Relaxed structures: Rh2Pd

In Rh2Pd, one Pd atom in 9 was replaced by Zn, Ag or Au. All runs used one cell of 27 atoms, in which the atoms and the lattice relaxed.

Rh2Pd (P-3m1), relaxed in HSE06:
{"group": "P-3m1", "cell": {"a": 2.701, "c": 6.629}, "sites": [["Pd", "1a", 0, 0, 0], ["Rh", "2d", "1/3", "2/3", 0.658]]}

Zn substituting for Pd in Rh2Pd (P-3m1), 1 in 9, relaxed in r2SCAN:
{"group": "R-3m", "cell": {"a": 8.112, "c": 19.972}, "sites": [["Pd", "6c", 0, 0, 0.3335], ["Pd", "18f", 0, 0.3294, 0], ["Rh", "18h", 0.1102, 0.2205, 0.8872], ["Rh", "18h", 0.1103, 0.5551, 0.2199], ["Rh", "18h", 0.111, 0.222, 0.2204], ["Zn", "3a", 0, 0, 0]]}

Zn substituting for Pd in Rh2Pd (P-3m1), 1 in 9, relaxed in PBEsol:
{"group": "R-3m", "cell": {"a": 8.066, "c": 19.839}, "sites": [["Pd", "6c", 0, 0, 0.3335], ["Pd", "18f", 0, 0.3297, 0], ["Rh", "18h", 0.1104, 0.5552, 0.2202], ["Rh", "18h", 0.1105, 0.2209, 0.8871], ["Rh", "18h", 0.111, 0.222, 0.2207], ["Zn", "3a", 0, 0, 0]]}

Zn substituting for Pd in Rh2Pd (P-3m1), 1 in 9, relaxed in r2SCAN+SOC:
{"group": "R-3m", "cell": {"a": 8.112, "c": 19.981}, "sites": [["Pd", "6c", 0, 0, 0.3335], ["Pd", "18f", 0, 0.3294, 0], ["Rh", "18h", 0.1102, 0.5551, 0.2199], ["Rh", "18h", 0.1103, 0.2205, 0.8872], ["Rh", "18h", 0.111, 0.222, 0.2205], ["Zn", "3a", 0, 0, 0]]}

Zn substituting for Pd in Rh2Pd (P-3m1), 1 in 9, relaxed in HSE06:
{"group": "R-3m", "cell": {"a": 8.081, "c": 19.924}, "sites": [["Pd", "6c", 0, 0, 0.3334], ["Pd", "18f", 0, 0.3295, 0], ["Rh", "18h", 0.1084, 0.5542, 0.2188], ["Rh", "18h", 0.11, 0.2201, 0.8867], ["Rh", "18h", 0.111, 0.2219, 0.2201], ["Zn", "3a", 0, 0, 0]]}

Ag substituting for Pd in Rh2Pd (P-3m1), 1 in 9, relaxed in r2SCAN:
{"group": "R-3m", "cell": {"a": 8.141, "c": 20.013}, "sites": [["Ag", "3a", 0, 0, 0], ["Pd", "6c", 0, 0, 0.3336], ["Pd", "18f", 0, 0.3336, 0], ["Rh", "18h", 0.1104, 0.5552, 0.5525], ["Rh", "18h", 0.1104, 0.5552, 0.22], ["Rh", "18h", 0.111, 0.5555, 0.8871]]}

Ag substituting for Pd in Rh2Pd (P-3m1), 1 in 9, relaxed in PBEsol:
{"group": "R-3m", "cell": {"a": 8.094, "c": 19.87}, "sites": [["Ag", "3a", 0, 0, 0], ["Pd", "6c", 0, 0, 0.3336], ["Pd", "18f", 0, 0.3337, 0], ["Rh", "18h", 0.1103, 0.5551, 0.5527], ["Rh", "18h", 0.1105, 0.5553, 0.2202], ["Rh", "18h", 0.1111, 0.5555, 0.8873]]}

Ag substituting for Pd in Rh2Pd (P-3m1), 1 in 9, relaxed in r2SCAN+SOC:
{"group": "R-3m", "cell": {"a": 8.141, "c": 20.023}, "sites": [["Ag", "3a", 0, 0, 0], ["Pd", "6c", 0, 0, 0.3335], ["Pd", "18f", 0, 0.3336, 0], ["Rh", "18h", 0.1104, 0.5552, 0.22], ["Rh", "18h", 0.1104, 0.5552, 0.5525], ["Rh", "18h", 0.111, 0.5555, 0.8871]]}

Ag substituting for Pd in Rh2Pd (P-3m1), 1 in 9, relaxed in HSE06:
{"group": "R-3m", "cell": {"a": 8.112, "c": 19.969}, "sites": [["Ag", "3a", 0, 0, 0], ["Pd", "6c", 0, 0, 0.3335], ["Pd", "18f", 0, 0.3337, 0], ["Rh", "18h", 0.1095, 0.5547, 0.219], ["Rh", "18h", 0.1101, 0.5551, 0.5519], ["Rh", "18h", 0.1105, 0.5553, 0.8863]]}

Au substituting for Pd in Rh2Pd (P-3m1), 1 in 9, relaxed in r2SCAN:
{"group": "R-3m", "cell": {"a": 8.15, "c": 19.999}, "sites": [["Au", "3a", 0, 0, 0], ["Pd", "6c", 0, 0, 0.3334], ["Pd", "18f", 0, 0.3348, 0], ["Rh", "18h", 0.1096, 0.5548, 0.5526], ["Rh", "18h", 0.111, 0.2221, 0.5533], ["Rh", "18h", 0.1111, 0.5555, 0.8869]]}

Au substituting for Pd in Rh2Pd (P-3m1), 1 in 9, relaxed in PBEsol:
{"group": "R-3m", "cell": {"a": 8.102, "c": 19.862}, "sites": [["Au", "3a", 0, 0, 0], ["Pd", "6c", 0, 0, 0.3334], ["Pd", "18f", 0, 0.3348, 0], ["Rh", "18h", 0.1097, 0.5549, 0.5528], ["Rh", "18h", 0.111, 0.2221, 0.5535], ["Rh", "18h", 0.1111, 0.5555, 0.8871]]}

Au substituting for Pd in Rh2Pd (P-3m1), 1 in 9, relaxed in r2SCAN+SOC:
{"group": "R-3m", "cell": {"a": 8.149, "c": 20.006}, "sites": [["Au", "3a", 0, 0, 0], ["Pd", "6c", 0, 0, 0.3333], ["Pd", "18f", 0, 0.3347, 0], ["Rh", "18h", 0.1098, 0.5549, 0.5527], ["Rh", "18h", 0.111, 0.222, 0.5533], ["Rh", "18h", 0.1111, 0.5555, 0.8869]]}

Au substituting for Pd in Rh2Pd (P-3m1), 1 in 9, relaxed in HSE06:
{"group": "R-3m", "cell": {"a": 8.122, "c": 19.941}, "sites": [["Au", "3a", 0, 0, 0], ["Pd", "6c", 0, 0, 0.3333], ["Pd", "18f", 0, 0.3347, 0], ["Rh", "18h", 0.1091, 0.5546, 0.552], ["Rh", "18h", 0.1108, 0.5554, 0.886], ["Rh", "18h", 0.1111, 0.2222, 0.5524]]}
